Monoclinic Sc8Si2N2Se3S from first principles

This crystal was derived from Sc4CNSe2 (P2/m) by replacing 25% of the Se by S in an ordered pattern, then replacing C by Si.

We optimised the atoms and lattice with plane-wave r2SCAN in VASP, keeping the symmetry. For comparison we relaxed it with PBEsol (VASP), the machine-learned potential PET-OMAD-S and BEEF-vdW (VASP).

Computing times, on virtual CPUs of a shared Intel Xeon server
Method | k-points | One run
r2SCAN (VASP) | 5×5×5 | 4.7 min on 8 CPUs
PBEsol (VASP) | 5×5×5 | 3.1 min on 6 CPUs
BEEF-vdW (VASP) | 5×5×5 | 3.5 min on 12 CPUs
PET-OMAD-S | n/a | under 1 s on 1 CPU
One run is the wall time to compute the 16-atom cell from scratch, at fixed geometry with those k-points, plus any analysis of its bands, orbitals and charges, which differs between methods.

The formation energy's elemental references include the S8 molecule. BEEF-vdW is a GGA with nonlocal correlation for dispersion forces, fitted with surface chemistry in mind. The density of states is a broadened average over interpolated bands, and can be 20% or more from the value at the Fermi level itself.

The crystal is monoclinic (C2/m). Its primitive cell in POSCAR format:
Sc8Si2N2Se3S
1.0
-7.3373 0.046 0.0056
-3.7037 6.3341 0.0056
3.6871 -2.1306 -6.1736
Si N Sc S Se
2 2 8 1 3
Direct
0 0 0
0.5 0.5 0
0 0.5 0
0.5 0 0
0.2589 0.2528 0.7915
0.7528 0.7589 0.7915
0.7411 0.7472 0.2085
0.2472 0.2411 0.2085
0.2277 0.7277 0.2197
0.7264 0.2264 0.2184
0.2736 0.7736 0.7816
0.7723 0.2723 0.7803
0.5 0 0.5
0 0.5 0.5
0 0 0.5
0.5 0.5 0.5

Method | Formation energy (eV/atom) | Volume per atom (Å³) | Bulk modulus (GPa) | Density of states within 0.4 eV of E_F (states/eV per atom)
r2SCAN | −1.556 | 17.86 | n/a | 0.31
PBEsol | −1.442 | 17.22 | n/a | 0.33
PET-OMAD-S | −1.464 | 17.19 | 101 | n/a
BEEF-vdW | −1.343 | 18.05 | n/a | 0.34

It has no band gap in r2SCAN, and the states at the Fermi level are mainly Sc d.

At 0 K, PET-OMAD-S finds no imaginary vibration at the zone centre.